Sb2VFeO6 (R3)

Sb2VFeO6 was modelled from Bi2MnFeO6 (R3; itself made from BiFeO3 by substitution) by replacing Bi by Sb, then replacing Mn by V.

The geometry is from PBEsol (VASP, 520 eV cutoff) under symmetry constraints. Values from the machine-learned potential PET-OMat-S follow a separate relaxation.

Computing times, on virtual CPUs of a shared server
Method | k-points | One run
PBEsol (VASP) | 8×8×8 | 3.1 min on 8 CPUs
PET-OMat-S | n/a | under 1 s on 1 CPU
One run is the wall time to compute the 10-atom cell from scratch, at fixed geometry with those k-points, plus any analysis of its bands, orbitals and charges, which differs between methods.

A machine-learned potential finds that this structure, once disturbed, distorts and gains at least 14 meV per atom. The density of states is a broadened average over interpolated bands, and can be 20% or more from the value at the Fermi level itself. PBEsol often misses the gap of magnetic compounds like this one. Bulk Sb2VFeO6 was computed with parallel spins. At its relaxed geometry under PBEsol, one antiparallel start ends about 115 meV per magnetic atom lower, so the moment, gap and stability given are not the ground state's.

The crystal is trigonal (R3). Its primitive cell in fractional coordinates:
a, b, c = 5.596, 5.596, 5.596 Å; α, β, γ = 59.81°, 59.81°, 59.81°
O 0.0232 0.9083 0.4171
O 0.9083 0.4171 0.0232
O 0.4171 0.0232 0.9083
O 0.5002 0.9331 0.4053
O 0.9331 0.4053 0.5002
O 0.4053 0.5002 0.9331
V 0.2189 0.2189 0.2189
Fe 0.7261 0.7261 0.7261
Sb 0.5113 0.5113 0.5113
Sb 0.0103 0.0103 0.0103

At 0 K, PET-OMat-S finds it unstable, with imaginary vibration at the zone centre (down to 136i cm⁻¹).

Method | Formation energy (eV/atom) | Spin moment per atom (μB) | Volume per atom (Å³) | Density of states at E_F (states/eV per atom)
PBEsol | −1.523 | 0.54 | 12.34 | 0.89
PET-OMat-S | n/a | n/a | 13.67 | n/a

It has no band gap in PBEsol, and the states at the Fermi level are mainly V d and Fe d. In Quantum ESPRESSO, PBEsol gives a spin moment per atom of 0.46 μB.